Relaxed structures: HfPtSe4

Biaxial strain was applied to HfPtSe4 in the (100) plane. Positive strain is tensile. Indices refer to the conventional cell of the ordered crystal (P2/m). On the hexagonal axes of the simpler crystal in which Hf and Pt aren't told apart, (100) is of the type {0001}. The atoms and the rest of the lattice relaxed, so that the only stress is the imposed one.

HfPtSe4 (P2/m), -1.2% biaxial strain in the (100) plane, relaxed in PBE+D3(BJ) (GPAW):
{"group": "P2/m", "cell": {"a": 5.944, "b": 3.698, "c": 6.036, "beta": 92.33}, "sites": [["Hf", "1a", 0, 0, 0], ["Pt", "1f", 0, 0.5, 0.5], ["Se", "2m", 0.2559, 0, 0.6515], ["Se", "2n", 0.2739, 0.5, 0.1786]]}

HfPtSe4 (P2/m), -2.4% biaxial strain in the (100) plane, relaxed in PBE+D3(BJ) (GPAW):
{"group": "P2/m", "cell": {"a": 5.961, "b": 3.653, "c": 6.01, "beta": 92.55}, "sites": [["Hf", "1a", 0, 0, 0], ["Pt", "1e", 0.5, 0.5, 0], ["Se", "2m", 0.3473, 0, 0.7424], ["Se", "2n", 0.1786, 0.5, 0.2748]]}

HfPtSe4 (P2/m), -3.6% biaxial strain in the (100) plane, relaxed in PBE+D3(BJ) (GPAW):
{"group": "P2/m", "cell": {"a": 5.888, "b": 3.608, "c": 6.083, "beta": 92.91}, "sites": [["Hf", "1a", 0, 0, 0], ["Pt", "1e", 0.5, 0.5, 0], ["Se", "2m", 0.3452, 0, 0.7409], ["Se", "2n", 0.1798, 0.5, 0.2752]]}

HfPtSe4 (P2/m), -3.6% biaxial strain in the (100) plane, other dimensions held, relaxed in PBE+D3(BJ) (GPAW):
{"group": "P2/m", "cell": {"a": 5.882, "b": 3.608, "c": 5.889, "beta": 92.18}, "sites": [["Hf", "1a", 0, 0, 0], ["Pt", "1f", 0, 0.5, 0.5], ["Se", "2m", 0.2653, 0, 0.652], ["Se", "2n", 0.2837, 0.5, 0.1755]]}
